Relaxed structures: LaYO3

The amount of Ba in LaYO3 was varied, by putting it in place of one Y atom in cells of 30 and 20 atoms. In each cell the atoms and the lattice relaxed.

Ba substituting for Y in LaYO3 (P-3m1), 16.7% Ba, spin-polarized, relaxed in PBEsol (VASP):
{"group": "P31m", "cell": {"a": 6.626, "c": 11.926}, "sites": [["Ba", "1a", 0, 0, 0.1307], ["La", "1a", 0, 0, 0.6409], ["La", "2b", "1/3", "2/3", 0.6382], ["La", "3c", 0, 0.6603, 0.3718], ["O", "1a", 0, 0, 0.419], ["O", "1a", 0, 0, 0.908], ["O", "2b", "1/3", "2/3", 0.4348], ["O", "2b", "1/3", "2/3", 0.9187], ["O", "3c", 0, 0.343, 0.7561], ["O", "3c", 0, 0.3664, 0.248], ["O", "3c", 0, 0.6365, 0.0636], ["O", "3c", 0, 0.6722, 0.5767], ["Y", "2b", "1/3", "2/3", 0.1149], ["Y", "3c", 0, 0.6608, 0.8799]]}
